Relaxed structures: NiSi2

A uniaxial stress strained NiSi2 along [001]. Positive strain is tensile. The atoms and the rest of the lattice relaxed, so that the only stress is the imposed one.

NiSi2 (Fm-3m), +1.2% uniaxial strain along [001], relaxed in PBEsol (VASP):
{"group": "I4/mmm", "cell": {"a": 3.792, "c": 5.454}, "sites": [["Ni", "2a", 0, 0, 0], ["Si", "4d", 0, 0.5, 0.25]]}

NiSi2 (Fm-3m), +2.4% uniaxial strain along [001], relaxed in PBEsol (VASP):
{"group": "I4/mmm", "cell": {"a": 3.774, "c": 5.519}, "sites": [["Ni", "2a", 0, 0, 0], ["Si", "4d", 0, 0.5, 0.25]]}

NiSi2 (Fm-3m), +3.6% uniaxial strain along [001], relaxed in PBEsol (VASP):
{"group": "I4/mmm", "cell": {"a": 3.757, "c": 5.583}, "sites": [["Ni", "2a", 0, 0, 0], ["Si", "4d", 0, 0.5, 0.25]]}

NiSi2 (Fm-3m), +3.6% uniaxial strain along [001], other dimensions held, relaxed in PBEsol (VASP):
{"group": "I4/mmm", "cell": {"a": 3.811, "c": 5.583}, "sites": [["Ni", "2a", 0, 0, 0], ["Si", "4d", 0, 0.5, 0.25]]}
